Relaxed structures: PbSe

One point defect at a time was put into PbSe: Pb-on-Se antisite; Se-on-Pb antisite; F interstitial. The perfect cell has 32 atoms. Its lattice was held, and the atoms relaxed.

A neutral Pb-on-Se antisite in PbSe (Fm-3m), 32-atom cell, relaxed in r2SCAN (VASP):
{"group": "Im-3m", "cell": {"a": 12.356}, "sites": [["Pb", "2a", 0, 0, 0], ["Pb", "8c", 0.25, 0.25, 0.25], ["Pb", "12d", 0, 0.25, 0.5], ["Pb", "12e", 0, 0, 0.2567], ["Se", "6b", 0, 0, 0.5], ["Se", "24h", 0, 0.251, 0.251]]}

A neutral Pb-on-Se antisite in PbSe (Fm-3m), 32-atom cell, relaxed in LDA (CP2K):
{"group": "Im-3m", "cell": {"a": 12.005}, "sites": [["Pb", "2a", 0, 0, 0], ["Pb", "8c", 0.25, 0.25, 0.25], ["Pb", "12d", 0, 0.25, 0.5], ["Pb", "12e", 0, 0, 0.2552], ["Se", "6b", 0, 0, 0.5], ["Se", "24h", 0, 0.2509, 0.2509]]}

A neutral Se-on-Pb antisite in PbSe (Fm-3m), 32-atom cell, relaxed in r2SCAN (VASP):
{"group": "Im-3m", "cell": {"a": 12.356}, "sites": [["Pb", "6b", 0, 0, 0.5], ["Pb", "24h", 0, 0.2498, 0.2498], ["Se", "2a", 0, 0, 0], ["Se", "8c", 0.25, 0.25, 0.25], ["Se", "12d", 0, 0.25, 0.5], ["Se", "12e", 0, 0, 0.2492]]}

A neutral Se-on-Pb antisite in PbSe (Fm-3m), 32-atom cell, relaxed in LDA (CP2K):
{"group": "Im-3m", "cell": {"a": 12.005}, "sites": [["Pb", "6b", 0, 0, 0.5], ["Pb", "24h", 0, 0.2501, 0.2501], ["Se", "2a", 0, 0, 0], ["Se", "8c", 0.25, 0.25, 0.25], ["Se", "12d", 0, 0.25, 0.5], ["Se", "12e", 0, 0, 0.2459]]}

A neutral F interstitial in PbSe (Fm-3m), 32-atom cell, relaxed in r2SCAN (VASP):
{"group": "I-43m", "cell": {"a": 12.356}, "sites": [["F", "2a", 0, 0, 0], ["Pb", "8c", 0.118, 0.118, 0.118], ["Pb", "24g", 0.1218, 0.372, 0.372], ["Se", "8c", 0.1379, 0.1379, 0.8621], ["Se", "24g", 0.122, 0.122, 0.3696]]}

A neutral F interstitial in PbSe (Fm-3m), 32-atom cell, relaxed in LDA (CP2K):
{"group": "I-43m", "cell": {"a": 12.005}, "sites": [["F", "2a", 0, 0, 0], ["Pb", "8c", 0.1189, 0.1189, 0.1189], ["Pb", "24g", 0.1216, 0.3721, 0.3721], ["Se", "8c", 0.1369, 0.1369, 0.8631], ["Se", "24g", 0.1223, 0.1223, 0.3704]]}
